Crystal record: BaSrCaTaO6 (Cm)

This crystal was modelled from Ba2CaTaO6 (C2/m) by replacing 50% of the Ba by Sr in an ordered pattern.

We optimised the atoms and lattice with plane-wave r2SCAN in VASP, keeping the symmetry. For comparison we relaxed it with PBEsol (VASP) and the machine-learned potential SevenNet-0.

Computing times, on virtual CPUs of a shared Intel Xeon server
Method | k-points | One run
r2SCAN (VASP) | 6×6×6 | not given
r2SCAN (GPAW) | 6×6×6 | 5.7 min on 8 CPUs
PBEsol (VASP) | 6×6×6 | not given
OFR2 (VASP) | 6×6×6 | not given
TPSS (VASP) | 6×6×6 | not given
SevenNet-0 | n/a | under 1 s on 1 CPU
One run is the wall time to compute the 10-atom cell from scratch, at fixed geometry with those k-points, plus any analysis of its bands, orbitals and charges, which differs between methods.

The density of states is a broadened average over interpolated bands, and can be 20% or more from the value at the Fermi level itself.

The crystal is monoclinic (Cm). Its primitive cell in extended XYZ format, in Å:
10
Lattice="-2.9664 -5.1357 0.0073 2.9664 -5.1357 0.0073 0 3.4569 4.9001" pbc="T T T"
O 0 -2.171 0.88
O 0 -4.752 3.913
O -1.445 -4.462 1.602
O 1.338 -2.282 3.418
O -1.338 -2.282 3.418
O 1.445 -4.462 1.602
Ca 0 -0.015 0.008
Sr 0 -0.007 3.591
Ba 0 -6.834 1.25
Ta 0 -3.398 2.436

At 0 K, SevenNet-0 finds it unstable, with imaginary vibration at the zone centre (down to 41i cm⁻¹).

Property | Method and value
Formation energy (eV/atom) | r2SCAN gives −3.072, PBEsol gives −2.895, SevenNet-0 gives −2.847
Volume per atom (Å³) | r2SCAN gives 14.95, PBEsol gives 14.65, SevenNet-0 gives 15.34
Density of states within 0.4 eV of E_F (states/eV per atom) | r2SCAN gives 0.88, PBEsol gives 0.89

It has no band gap in r2SCAN, and the states at the Fermi level are mainly O p. The hybrid HSE06 in the program VASP has no result, as it failed a test of convergence.